Relaxed structures: Al4PAsSb2

In Al4PAsSb2, one Al atom in 16 was replaced by Be, Cd or Pb. All runs used one cell of 32 atoms, in which the atoms and the lattice relaxed.

Be substituting for Al in Al4PAsSb2 (I-4), 1 in 16, relaxed in r2SCAN (our DFT code):
32
Lattice="-5.8335 5.8491 -0.0092 -5.8325 -5.8481 -0.0097 0.0183 5.8491 11.6627" pbc="T T T"
Sb -8.737 2.928 0.02
P -5.853 5.831 0.023
Al -4.543 -1.392 1.461
Al -1.314 1.408 1.471
Al -7.057 1.451 1.461
Al -4.584 4.386 1.461
As -5.839 -2.925 2.908
Sb -8.742 -0.008 2.898
Sb -3.01 0.079 3.028
As -5.735 2.842 3
Al -7.313 4.201 4.348
Al -7.327 -1.65 4.42
Al -10.166 1.652 4.382
Be -4.319 1.707 4.409
Sb -5.735 0.07 5.706
P -2.987 2.852 5.743
P -8.728 2.927 5.811
Sb -5.83 5.841 5.822
Al -7.425 1.48 7.206
Al -4.159 4.316 7.217
Al -10.024 4.386 7.208
Al -7.511 7.366 7.21
Sb -5.816 2.915 8.74
As -2.887 5.831 8.706
As -8.743 5.853 8.736
Sb -5.834 8.776 8.703
Al -7.239 4.582 10.22
Al -1.409 4.572 10.227
Al -4.389 7.125 10.188
Al -4.398 1.275 10.26
P -5.807 5.855 11.65
Sb -2.904 8.766 11.656

Be substituting for Al in Al4PAsSb2 (I-4), 1 in 16, relaxed in PBEsol (our DFT code):
32
Lattice="-5.8166 5.8326 -0.0081 -5.8148 -5.8308 -0.0095 0.0165 5.833 11.625" pbc="T T T"
Sb -8.71 2.922 0.027
P -5.837 5.812 0.029
Al -4.527 -1.38 1.461
Al -7.03 1.45 1.461
Al -1.311 1.397 1.47
Al -4.576 4.367 1.461
As -5.823 -2.913 2.898
Sb -8.715 -0.009 2.888
Sb -3.01 0.094 3.034
As -5.709 2.825 3.008
Al -7.295 4.189 4.327
Al -7.304 -1.644 4.415
Al -10.135 1.651 4.371
Be -4.305 1.697 4.395
Sb -5.709 0.086 5.673
P -2.989 2.836 5.71
P -8.702 2.923 5.793
Sb -5.815 5.823 5.805
Al -7.402 1.474 7.177
Al -4.145 4.296 7.19
Al -9.998 4.379 7.179
Al -7.497 7.349 7.182
Sb -5.8 2.906 8.714
As -8.72 5.838 8.709
As -2.88 5.813 8.672
Sb -5.821 8.753 8.669
Al -4.386 1.27 10.234
Al -7.218 4.572 10.19
Al -1.405 4.561 10.194
Al -4.38 7.103 10.151
P -5.79 5.842 11.614
Sb -2.898 8.739 11.619

Cd substituting for Al in Al4PAsSb2 (I-4), 1 in 16, relaxed in r2SCAN (our DFT code):
32
Lattice="-5.8531 5.8592 -0.0174 -5.8921 -5.8981 -0.0186 0.055 5.8798 11.8293" pbc="T T T"
Sb -8.813 -2.954 -0.003
P -5.889 -0.036 -0.01
Al -4.611 -1.49 1.421
Al -7.202 1.408 1.396
Al -1.261 1.431 1.442
Al -4.59 4.475 1.411
As -5.95 2.984 2.804
As -5.881 -2.975 2.947
Sb -2.896 -0.09 2.866
Sb -8.807 -0.044 2.935
Al -10.221 1.618 4.428
Al -7.367 -1.686 4.456
Cd -4.352 1.709 4.475
Al -7.339 4.191 4.473
Sb -5.882 -0.085 5.948
P -8.782 2.891 5.884
Sb -5.82 5.857 5.9
P -2.812 2.999 6.024
Al -7.504 1.467 7.351
Al -10.051 4.317 7.354
Al -4.148 4.397 7.385
Al -7.435 7.372 7.382
Sb -5.844 2.935 8.815
As -8.749 5.837 8.826
As -2.894 5.896 8.907
Sb -5.781 8.778 8.909
Al -4.42 1.27 10.294
Al -7.261 4.565 10.351
Al -1.386 4.595 10.374
Al -4.373 7.148 10.43
P -5.834 0.01 11.764
Sb -2.928 2.907 11.753

Cd substituting for Al in Al4PAsSb2 (I-4), 1 in 16, relaxed in PBEsol (our DFT code):
32
Lattice="-5.8422 5.8477 -0.0152 -5.8735 -5.8789 -0.0169 0.0474 5.865 11.786" pbc="T T T"
Sb -8.787 -2.939 0.006
P -5.875 -0.033 -0.006
Al -4.597 -1.48 1.418
Al -7.183 1.408 1.395
Al -1.259 1.422 1.439
Al -4.587 4.465 1.411
As -5.926 2.967 2.809
As -5.865 -2.963 2.938
Sb -2.9 -0.075 2.869
Sb -8.787 -0.037 2.928
Al -7.352 -1.679 4.44
Al -10.196 1.625 4.416
Al -7.326 4.184 4.449
Cd -4.339 1.708 4.458
Sb -5.865 -0.073 5.92
P -8.762 2.892 5.863
Sb -5.812 5.846 5.877
P -2.817 2.985 5.996
Al -7.492 1.469 7.321
Al -10.03 4.311 7.325
Al -4.141 4.389 7.355
Al -7.423 7.358 7.355
Sb -5.835 2.933 8.782
As -8.733 5.827 8.795
As -2.894 5.885 8.876
Sb -5.774 8.76 8.879
Al -4.414 1.268 10.255
Al -7.247 4.56 10.316
Al -1.387 4.586 10.338
Al -4.37 7.132 10.4
P -5.822 0.014 11.723
Sb -2.926 2.902 11.713

Pb substituting for Al in Al4PAsSb2 (I-4), 1 in 16, relaxed in r2SCAN (our DFT code):
32
Lattice="-5.9294 5.9164 -0.0274 -5.929 -5.916 -0.0384 0.0651 5.9272 11.788" pbc="T T T"
P -5.953 -0.02 -0.016
Sb -2.96 2.966 0.04
Al -7.321 1.43 1.338
Al -4.658 -1.499 1.381
Al -1.255 1.446 1.421
Al -4.663 4.529 1.382
As -6.167 3.114 2.709
Sb -2.851 -0.162 2.789
As -5.913 -2.982 2.922
Sb -8.896 -0.031 2.906
Al -7.389 -1.653 4.411
Al -10.316 1.656 4.387
Pb -4.373 1.753 4.363
Al -7.448 4.258 4.446
P -8.874 2.934 5.846
Sb -5.876 5.9 5.873
Sb -5.956 -0.096 5.973
P -2.721 3.101 6.079
Al -7.579 1.527 7.318
Al -10.122 4.373 7.319
Al -4.174 4.462 7.374
Al -7.465 7.44 7.375
Sb -5.892 2.982 8.765
As -8.819 5.903 8.776
As -2.919 5.962 8.89
Sb -5.824 8.865 8.895
Al -4.444 1.299 10.213
Al -7.322 4.62 10.303
Al -1.389 4.639 10.335
Al -4.408 7.222 10.405
P -5.854 0.047 11.688
Sb -2.961 2.937 11.676

Pb substituting for Al in Al4PAsSb2 (I-4), 1 in 16, relaxed in PBEsol (our DFT code):
32
Lattice="-5.9134 5.9022 -0.0259 -5.9143 -5.903 -0.0355 0.0614 5.9121 11.7457" pbc="T T T"
P -5.938 -0.02 -0.01
Sb -2.952 2.961 0.044
Al -7.303 1.426 1.335
Al -4.648 -1.497 1.376
Al -1.245 1.444 1.415
Al -4.652 4.524 1.379
As -6.153 3.11 2.707
Sb -2.832 -0.171 2.773
As -5.898 -2.975 2.915
Sb -8.873 -0.031 2.9
Pb -4.367 1.736 4.34
Al -7.376 -1.653 4.395
Al -10.288 1.654 4.374
Al -7.427 4.248 4.45
P -8.855 2.924 5.831
Sb -5.858 5.89 5.858
Sb -5.946 -0.101 5.959
P -2.729 3.082 6.044
Al -7.566 1.523 7.296
Al -10.096 4.357 7.298
Al -4.163 4.45 7.346
Al -7.45 7.425 7.348
Sb -5.881 2.978 8.732
As -8.795 5.886 8.745
As -2.915 5.948 8.861
Sb -5.813 8.845 8.867
Al -4.437 1.293 10.169
Al -7.304 4.61 10.273
Al -1.387 4.631 10.302
Al -4.401 7.203 10.375
P -5.839 0.049 11.646
Sb -2.958 2.929 11.631

Pb substituting for Al in Al4PAsSb2 (I-4), 1 in 16, relaxed in LDA (CP2K):
32
Lattice="-5.8608 5.8498 -0.0238 -5.8605 -5.8495 -0.0322 0.0555 5.8578 11.6467" pbc="T T T"
P -5.88 -0.017 -0.01
Sb -2.927 2.933 0.038
Al -7.23 1.415 1.335
Al -4.595 -1.476 1.373
Al -1.244 1.431 1.406
Al -4.6 4.479 1.373
As -6.08 3.076 2.705
Sb -2.814 -0.154 2.772
As -5.844 -2.946 2.891
Sb -8.792 -0.026 2.878
Al -10.199 1.635 4.34
Pb -4.339 1.703 4.308
Al -7.314 -1.636 4.357
Al -7.361 4.215 4.416
P -8.777 2.9 5.787
Sb -5.811 5.84 5.81
Sb -5.894 -0.093 5.898
P -2.726 3.043 5.974
Al -7.493 1.509 7.237
Al -10.016 4.325 7.237
Al -4.14 4.405 7.28
Al -7.393 7.357 7.281
Sb -5.829 2.948 8.667
As -8.723 5.837 8.679
As -2.891 5.888 8.779
Sb -5.771 8.766 8.781
Al -4.399 1.289 10.1
Al -7.243 4.564 10.188
Al -1.378 4.58 10.214
Al -4.367 7.144 10.275
Sb -2.928 2.905 11.548
P -5.793 0.043 11.558
